Trigonal LuGaAl2S6 from first principles

This crystal was modelled from InGaAl2O6 (R3; itself made from Al2O3 by substitution) by replacing O by S, then replacing In by Lu.

Method
Structure relaxed by PBE in the program GPAW. Also run on that structure: the hybrid HSE06@PBE (GPAW). Relaxed separately: the machine-learned potential PET-MAD-S 1.6.

Computing times, on virtual CPUs of a shared server
Method | k-points | One run
PBE (GPAW) | 5×5×5 | 3.4 min on 2 CPUs
r2SCAN+rVV10 (VASP) | 5×5×5 | not given
HSE06@PBE (GPAW) | 3×3×3 | 2.1 min on 2 CPUs
PET-MAD-S 1.6 | n/a | under 1 s on 1 CPU
One run is the wall time to compute the 10-atom cell from scratch, at fixed geometry with those k-points, plus any analysis of its bands, orbitals and charges, which differs between methods.

The formation energy's elemental references include the S8 molecule. In PBE, the valence edge lies off the points of symmetry and was only roughly located, which at times puts the hole mass 10% or more off.

Structure
data_LuGaAl2S6
_symmetry_space_group_name_H-M 'R3'
_symmetry_Int_Tables_number 146
_cell_length_a 6.312
_cell_length_b 6.312
_cell_length_c 16.989
_cell_angle_alpha 90
_cell_angle_beta 90
_cell_angle_gamma 120
loop_
_atom_site_label
_atom_site_fract_x
_atom_site_fract_y
_atom_site_fract_z
S1 0.3421 0.3291 0.0815
S2 0.0214 0.2995 0.2532
Al1 0 0 0.1486
Al2 0 0 0.348
Ga1 0 0 0.6489
Lu1 0 0 0.8503

Properties
Property | Method and value
Band gap (eV) | PBE gives 1.76, HSE06@PBE gives 2.63
Formation energy (eV/atom) | PBE gives −1.102, PET-MAD-S 1.6 gives −1.312
Volume per atom (Å³) | PBE gives 19.54, PET-MAD-S 1.6 gives 19.08
Bulk modulus (GPa) | PET-MAD-S 1.6 gives 91
Harmonic-mean electron mass (m_e) | PBE gives 0.264
Harmonic-mean hole mass (m_e) | PBE gives 0.95

In PBE the gap is nearly direct; the valence edge is mainly S p; the conduction edge is mainly S p, Ga s and S s.

Stability
At 0 K, PET-MAD-S 1.6 finds no imaginary vibration in a supercell of 80 atoms.